HfAgGe (I4/mmm)

The starting structure is that of HfCuGe (I4/mmm), with Cu replaced by Ag.

Method
Structure relaxed by PBEsol in the program VASP. Relaxed separately: the machine-learned potential PET-OMat-S.

Computing times, on virtual CPUs of a shared server
Method | k-points | One run
PBEsol (VASP) | 9×9×9 | not given
rSCAN (GPAW) | 9×9×9 | 8.6 min on 4 CPUs
PET-OMat-S | n/a | under 1 s on 1 CPU
One run is the wall time to compute the 6-atom cell from scratch, at fixed geometry with those k-points, plus any analysis of its bands, orbitals and charges, which differs between methods.

The density of states is a broadened average over interpolated bands, and can be 20% or more from the value at the Fermi level itself.

Structure
data_HfAgGe
_symmetry_space_group_name_H-M 'I4/mmm'
_symmetry_Int_Tables_number 139
_cell_length_a 3.843
_cell_length_b 3.843
_cell_length_c 14.264
_cell_angle_alpha 90
_cell_angle_beta 90
_cell_angle_gamma 90
loop_
_atom_site_label
_atom_site_fract_x
_atom_site_fract_y
_atom_site_fract_z
Ge1 0 0 0.1389
Ag1 0 0.5 0
Hf1 0 0 0.3264

Properties
Property | Method and value
Formation energy (eV/atom) | PBEsol gives −0.443, PET-OMat-S gives −0.354
Volume per atom (Å³) | PBEsol gives 17.56, PET-OMat-S gives 18.38
Bulk modulus (GPa) | PET-OMat-S gives 114
Density of states at E_F (states/eV per atom) | PBEsol gives 0.25

It has no band gap in PBEsol.

Stability
At 0 K, PET-OMat-S finds no imaginary vibration in a supercell of 24 atoms.